Relaxed structures: InTaO4

In InTaO4, one Ta atom in 4 was replaced by Ni, Zn or La. All runs used one cell of 24 atoms, in which the atoms and the lattice relaxed.

InTaO4 (P2/c), relaxed in r2SCANh:
{"group": "P2/c", "cell": {"a": 4.831, "b": 5.782, "c": 5.155, "beta": 91.32}, "sites": [["In", "2f", 0.5, 0.177, 0.75], ["O", "4g", 0.2144, 0.3968, 0.9365], ["O", "4g", 0.2598, 0.1203, 0.4008], ["Ta", "2e", 0, 0.3267, 0.25]]}

Ni substituting for Ta in InTaO4 (P2/c), 1 in 4, spin-polarized, relaxed in r2SCAN:
24
Lattice="-4.6395 0 -5.1056 4.9521 0 -5.1586 4.7958 -5.7337 -0.0265" pbc="T T T"
Ta 2.633 -3.822 -9.068
In 0.273 -1.018 -8.981
O 3.899 -5.007 -8.287
O 3.679 -2.299 -8.009
O 1.571 -3.431 -7.435
O 1.348 -0.654 -7.176
In 4.927 -4.712 -6.457
Ta 2.593 -1.862 -6.428
O 3.839 -0.654 -5.681
O -1.097 -0.757 -5.647
O -1.206 -3.391 -5.509
O 3.615 -3.431 -5.422
O 6.339 -2.25 -4.889
O 1.508 -2.299 -4.848
O 6.05 -5.083 -4.672
O 1.288 -5.007 -4.57
Ta 2.554 -3.822 -3.788
In 0.117 -1.081 -3.849
O 3.776 -5.083 -3.08
O 3.487 -2.25 -2.862
O 1.44 -3.391 -2.189
O 1.331 -0.757 -2.052
In 4.899 -4.712 -1.295
Ni 2.437 -2.033 -1.296

Ni substituting for Ta in InTaO4 (P2/c), 1 in 4, spin-polarized, relaxed in PBEsol:
24
Lattice="-4.6333 0 -5.0952 4.9507 0 -5.1529 4.792 -5.7312 -0.0289" pbc="T T T"
Ta 2.636 -3.82 -9.058
In 0.278 -1.02 -8.967
O 3.905 -5.006 -8.279
O 3.68 -2.31 -7.995
O 1.569 -3.422 -7.429
O 1.354 -0.649 -7.167
In 4.924 -4.714 -6.445
Ta 2.594 -1.866 -6.42
O 3.835 -0.649 -5.672
O -1.094 -0.752 -5.633
O -1.204 -3.382 -5.498
O 3.62 -3.422 -5.41
O 6.339 -2.25 -4.886
O 1.509 -2.31 -4.844
O 6.047 -5.088 -4.665
O 1.284 -5.006 -4.56
Ta 2.553 -3.82 -3.781
In 0.119 -1.09 -3.843
O 3.775 -5.088 -3.078
O 3.483 -2.25 -2.858
O 1.442 -3.382 -2.188
O 1.332 -0.752 -2.053
In 4.898 -4.714 -1.299
Ni 2.436 -2.011 -1.295

Ni substituting for Ta in InTaO4 (P2/c), 1 in 4, spin-polarized, relaxed in r2SCANh:
24
Lattice="-4.6185 0 -5.0945 4.9284 0 -5.1462 4.7735 -5.726 -0.0259" pbc="T T T"
Ta 2.62 -3.813 -9.047
In 0.271 -1.017 -8.961
O 3.878 -4.999 -8.273
O 3.665 -2.286 -7.996
O 1.569 -3.43 -7.414
O 1.34 -0.656 -7.161
In 4.899 -4.707 -6.449
Ta 2.58 -1.859 -6.413
O -1.095 -0.76 -5.662
O 3.821 -0.656 -5.666
O -1.194 -3.387 -5.502
O 3.592 -3.43 -5.412
O 6.311 -2.249 -4.881
O 1.496 -2.286 -4.831
O 6.019 -5.069 -4.666
O 1.282 -4.999 -4.554
Ta 2.541 -3.813 -3.78
In 0.116 -1.06 -3.84
O 3.76 -5.069 -3.067
O 3.468 -2.249 -2.851
O 1.427 -3.387 -2.178
O 1.327 -0.76 -2.018
In 4.88 -4.707 -1.283
Ni 2.425 -2.061 -1.293

Ni substituting for Ta in InTaO4 (P2/c), 1 in 4, spin-polarized, relaxed in HSE06:
24
Lattice="-4.6163 0 -5.1024 4.9315 0 -5.1592 4.7739 -5.7493 -0.0284" pbc="T T T"
Ta 2.624 -3.821 -9.065
In 0.276 -1.013 -8.979
O 3.885 -5.007 -8.294
O 3.667 -2.286 -8.02
O 1.581 -3.451 -7.423
O 1.343 -0.67 -7.176
In 4.905 -4.73 -6.468
Ta 2.584 -1.874 -6.428
O -1.096 -0.773 -5.688
O 3.825 -0.67 -5.679
O -1.195 -3.407 -5.514
O 3.587 -3.451 -5.432
O 6.32 -2.259 -4.894
O 1.501 -2.286 -4.836
O 6.019 -5.079 -4.677
O 1.283 -5.007 -4.561
Ta 2.544 -3.821 -3.79
In 0.118 -1.052 -3.848
O 3.765 -5.079 -3.076
O 3.464 -2.259 -2.86
O 1.432 -3.407 -2.182
O 1.332 -0.773 -2.008
In 4.879 -4.73 -1.285
Ni 2.426 -2.088 -1.297

Zn substituting for Ta in InTaO4 (P2/c), 1 in 4, spin-polarized, relaxed in r2SCAN:
24
Lattice="-4.7129 0 -5.232 4.8911 0 -5.1593 4.802 -5.8354 0.0363" pbc="T T T"
Ta 2.55 -3.904 -9.105
In 0.156 -0.995 -9.092
O 3.76 -5.134 -8.268
O 3.568 -2.307 -8.095
O 1.5 -3.494 -7.444
O 1.21 -0.716 -7.2
In 4.917 -4.754 -6.462
Ta 2.512 -1.911 -6.476
O 3.814 -0.716 -5.753
O -1.061 -0.668 -5.712
O -1.222 -3.521 -5.477
O 3.524 -3.494 -5.509
O 1.457 -2.307 -4.858
O 6.228 -2.348 -4.779
O 1.265 -5.134 -4.685
O 6.041 -5.147 -4.626
In 0.067 -1.052 -3.897
Ta 2.475 -3.904 -3.848
O 3.697 -5.147 -3.095
O 3.51 -2.348 -2.942
O 1.356 -3.521 -2.317
O 1.194 -0.668 -2.082
In 4.82 -4.754 -1.259
Zn 2.423 -2.083 -1.281

Zn substituting for Ta in InTaO4 (P2/c), 1 in 4, spin-polarized, relaxed in PBEsol:
24
Lattice="-4.7013 0 -5.2214 4.8952 0 -5.1635 4.7983 -5.8193 0.029" pbc="T T T"
Ta 2.56 -3.882 -9.116
In 0.17 -1.008 -9.087
O 3.792 -5.11 -8.292
O 3.578 -2.32 -8.087
O 1.506 -3.486 -7.451
O 1.243 -0.713 -7.219
In 4.898 -4.788 -6.458
Ta 2.52 -1.921 -6.476
O -1.069 -0.656 -5.658
O 3.798 -0.713 -5.733
O -1.208 -3.507 -5.496
O 3.534 -3.486 -5.501
O 1.463 -2.32 -4.865
O 6.247 -2.331 -4.772
O 1.248 -5.11 -4.66
O 6.043 -5.124 -4.645
In 0.073 -1.054 -3.894
Ta 2.481 -3.882 -3.837
O 3.699 -5.124 -3.086
O 3.495 -2.331 -2.958
O 1.354 -3.507 -2.293
O 1.215 -0.656 -2.131
In 4.844 -4.788 -1.273
Zn 2.423 -2.013 -1.284

Zn substituting for Ta in InTaO4 (P2/c), 1 in 4, spin-polarized, relaxed in r2SCANh:
24
Lattice="-4.7013 0 -5.2129 4.8873 0 -5.1479 4.7943 -5.8191 0.0325" pbc="T T T"
Ta 2.553 -3.896 -9.073
In 0.163 -0.986 -9.066
O 3.76 -5.119 -8.242
O 3.568 -2.296 -8.075
O 1.505 -3.486 -7.421
O 1.215 -0.71 -7.182
Ta 2.513 -1.899 -6.459
In 4.921 -4.731 -6.447
O -1.052 -0.672 -5.703
O 3.812 -0.71 -5.736
O -1.22 -3.511 -5.455
O 3.522 -3.486 -5.498
O 1.459 -2.296 -4.843
O 6.216 -2.344 -4.773
O 1.266 -5.119 -4.677
O 6.032 -5.135 -4.614
In 0.07 -1.051 -3.885
Ta 2.474 -3.896 -3.846
O 3.696 -5.135 -3.092
O 3.512 -2.344 -2.932
O 1.359 -3.511 -2.315
O 1.192 -0.672 -2.067
In 4.807 -4.731 -1.259
Zn 2.42 -2.095 -1.279

Zn substituting for Ta in InTaO4 (P2/c), 1 in 4, spin-polarized, relaxed in HSE06:
24
Lattice="-4.7092 0 -5.2274 4.8965 0 -5.1631 4.8029 -5.8402 0.0322" pbc="T T T"
Ta 2.56 -3.908 -9.091
In 0.164 -0.977 -9.092
O 3.772 -5.129 -8.262
O 3.569 -2.297 -8.103
O 1.513 -3.504 -7.434
O 1.219 -0.721 -7.2
In 4.939 -4.746 -6.464
Ta 2.518 -1.911 -6.478
O 3.818 -0.721 -5.756
O -1.042 -0.679 -5.722
O -1.229 -3.532 -5.466
O 3.523 -3.504 -5.522
O 1.468 -2.297 -4.853
O 6.22 -2.358 -4.774
O 1.265 -5.129 -4.694
O 6.044 -5.144 -4.622
Ta 2.477 -3.908 -3.865
In 0.07 -1.049 -3.896
O 3.702 -5.144 -3.107
O 3.526 -2.358 -2.955
O 1.369 -3.532 -2.327
O 1.182 -0.679 -2.071
In 4.807 -4.746 -1.264
Zn 2.425 -2.11 -1.283

La substituting for Ta in InTaO4 (P2/c), 1 in 4, spin-polarized, relaxed in r2SCAN:
24
Lattice="-4.9396 0 -5.3691 5.0178 0 -5.1954 4.9787 -5.8504 0.0869" pbc="T T T"
In 0.068 -0.988 -9.244
Ta 2.599 -4.002 -9.099
O 3.803 -5.265 -8.254
O 3.572 -2.324 -8.2
O 1.512 -3.533 -7.465
O 1.242 -0.744 -7.353
Ta 2.538 -1.896 -6.559
In 5.13 -4.77 -6.486
O 3.835 -0.744 -5.766
O 3.564 -3.533 -5.654
O -0.949 -0.432 -5.601
O -1.28 -3.592 -5.426
O 1.273 -5.265 -4.865
O 1.505 -2.324 -4.919
O 6.322 -5.094 -4.658
O 6.328 -2.483 -4.607
Ta 2.477 -4.002 -4.02
In 0.029 -1.109 -3.962
O 3.694 -5.094 -3.091
O 3.688 -2.483 -3.143
O 1.338 -3.592 -2.497
O 1.008 -0.432 -2.323
In 4.887 -4.77 -1.263
La 2.499 -1.734 -1.277

La substituting for Ta in InTaO4 (P2/c), 1 in 4, spin-polarized, relaxed in PBEsol:
24
Lattice="-4.9229 0 -5.3567 5.0016 0 -5.184 4.9622 -5.855 0.0864" pbc="T T T"
In 0.069 -0.995 -9.223
Ta 2.587 -3.995 -9.096
O 3.794 -5.257 -8.245
O 3.57 -2.332 -8.179
O 1.51 -3.529 -7.447
O 1.235 -0.749 -7.342
In 5.101 -4.788 -6.481
Ta 2.53 -1.9 -6.545
O 3.826 -0.749 -5.748
O 3.551 -3.529 -5.643
O -0.967 -0.436 -5.596
O -1.277 -3.592 -5.432
O 1.49 -2.332 -4.91
O 1.266 -5.257 -4.844
O 6.302 -5.108 -4.664
O 6.331 -2.478 -4.576
Ta 2.474 -3.995 -3.993
In 0.03 -1.084 -3.953
O 3.652 -2.478 -3.157
O 3.681 -5.108 -3.069
O 1.336 -3.592 -2.473
O 1.026 -0.436 -2.309
In 4.883 -4.788 -1.252
La 2.491 -1.752 -1.274

La substituting for Ta in InTaO4 (P2/c), 1 in 4, spin-polarized, relaxed in r2SCANh:
24
Lattice="-4.9471 0 -5.3487 5.0183 0 -5.169 4.9827 -5.8127 0.0899" pbc="T T T"
In 0.062 -0.982 -9.203
Ta 2.596 -3.987 -9.04
O 3.796 -5.247 -8.204
O 3.562 -2.31 -8.165
O 1.508 -3.511 -7.435
O 1.239 -0.732 -7.319
Ta 2.536 -1.879 -6.529
In 5.14 -4.724 -6.449
O 3.833 -0.732 -5.738
O 3.564 -3.511 -5.622
O -0.951 -0.423 -5.566
O -1.282 -3.557 -5.393
O 1.275 -5.247 -4.853
O 1.509 -2.31 -4.892
O 6.321 -5.058 -4.627
O 6.313 -2.476 -4.61
Ta 2.476 -3.987 -4.017
In 0.027 -1.133 -3.944
O 3.698 -5.058 -3.081
O 3.705 -2.476 -3.099
O 1.336 -3.557 -2.496
O 1.005 -0.423 -2.322
In 4.879 -4.724 -1.259
La 2.5 -1.71 -1.27

La substituting for Ta in InTaO4 (P2/c), 1 in 4, spin-polarized, relaxed in HSE06 (doubtful: this method may have relaxed the cell to another structure than the given one):
24
Lattice="-5.0356 0 -5.3994 5.11 0 -5.2198 5.0728 -5.7375 0.0898" pbc="T T T"
In 0.065 -1.038 -9.292
Ta 2.729 -3.902 -9.097
O 3.831 -5.281 -8.296
O 3.618 -2.264 -8.245
O 1.601 -3.486 -7.484
O 1.293 -0.736 -7.429
Ta 2.583 -1.866 -6.592
In 5.166 -4.693 -6.547
O 3.873 -0.736 -5.755
O 3.564 -3.486 -5.701
O -0.913 -0.46 -5.603
O -1.221 -3.523 -5.379
O 1.335 -5.281 -4.888
O 1.547 -2.264 -4.939
O 6.415 -4.728 -4.769
O 6.465 -2.515 -4.62
Ta 2.437 -3.902 -4.088
In 0.028 -1.132 -3.982
O 3.737 -2.515 -3.165
O 3.786 -4.728 -3.015
O 1.277 -3.523 -2.586
O 0.969 -0.46 -2.362
La 2.546 -1.639 -1.282
In 5.036 -4.693 -1.238
